Relaxed structures: Ta2S5

The crystal structure of Ta2S5 at 3 GPa was changed from Cmmm to Pbam, P2/m or I4/mmm. The composition was held, and the atoms and the lattice relaxed at 3 GPa within each structure's symmetry.

Ta2S5 (Pbam), at 3 GPa, relaxed in r2SCAN (VASP):
{"group": "Pbam", "cell": {"a": 7.523, "b": 11.733, "c": 3.855}, "sites": [["S", "2b", 0, 0, 0.5], ["S", "4g", 0.243, 0.328, 0], ["S", "4h", 0.1079, 0.6225, 0.5], ["Ta", "4h", 0.2031, 0.4376, 0.5]]}

Ta2S5 (Pbam), at 3 GPa, relaxed in PBEsol (VASP):
{"group": "Pbam", "cell": {"a": 7.438, "b": 11.598, "c": 3.771}, "sites": [["S", "2b", 0, 0, 0.5], ["S", "4g", 0.2459, 0.3227, 0], ["S", "4h", 0.1092, 0.6254, 0.5], ["Ta", "4h", 0.201, 0.4368, 0.5]]}

Ta2S5 (Pbam), at 3 GPa, relaxed in LDA (SIESTA):
{"group": "Pbam", "cell": {"a": 7.344, "b": 11.447, "c": 3.675}, "sites": [["S", "2b", 0, 0, 0.5], ["S", "4g", 0.2471, 0.3172, 0], ["S", "4h", 0.1106, 0.626, 0.5], ["Ta", "4h", 0.2006, 0.4352, 0.5]]}

Ta2S5 (P2/m), at 3 GPa, relaxed in r2SCAN (VASP):
{"group": "P2/m", "cell": {"a": 4.845, "b": 4.708, "c": 7.643, "beta": 108.39}, "sites": [["S", "1c", 0, 0, 0.5], ["S", "2m", 0.3337, 0, 0.1669], ["S", "2n", 0.1636, 0.5, 0.8272], ["Ta", "2m", 0.16, 0, 0.8203]]}

Ta2S5 (P2/m), at 3 GPa, relaxed in LDA (SIESTA):
{"group": "P2/m", "cell": {"a": 4.753, "b": 4.642, "c": 7.46, "beta": 108.58}, "sites": [["S", "1g", 0.5, 0, 0.5], ["S", "2m", 0.1629, 0, 0.8253], ["S", "2n", 0.3325, 0.5, 0.1658], ["Ta", "2m", 0.3377, 0, 0.1762]]}

Ta2S5 (I4/mmm), at 3 GPa, relaxed in r2SCAN (VASP):
{"group": "I4/mmm", "cell": {"a": 6.466, "c": 10.765}, "sites": [["S", "2a", 0, 0, 0], ["S", "8f", 0.25, 0.25, 0.25], ["Ta", "4e", 0, 0, 0.2076]]}

Ta2S5 (I4/mmm), at 3 GPa, relaxed in PBEsol (VASP):
{"group": "I4/mmm", "cell": {"a": 6.434, "c": 10.716}, "sites": [["S", "2a", 0, 0, 0], ["S", "8f", 0.25, 0.25, 0.25], ["Ta", "4e", 0, 0, 0.2078]]}

Ta2S5 (I4/mmm), at 3 GPa, relaxed in LDA (SIESTA):
{"group": "I4/mmm", "cell": {"a": 6.401, "c": 10.366}, "sites": [["S", "2a", 0, 0, 0], ["S", "8f", 0.25, 0.25, 0.25], ["Ta", "4e", 0, 0, 0.212]]}
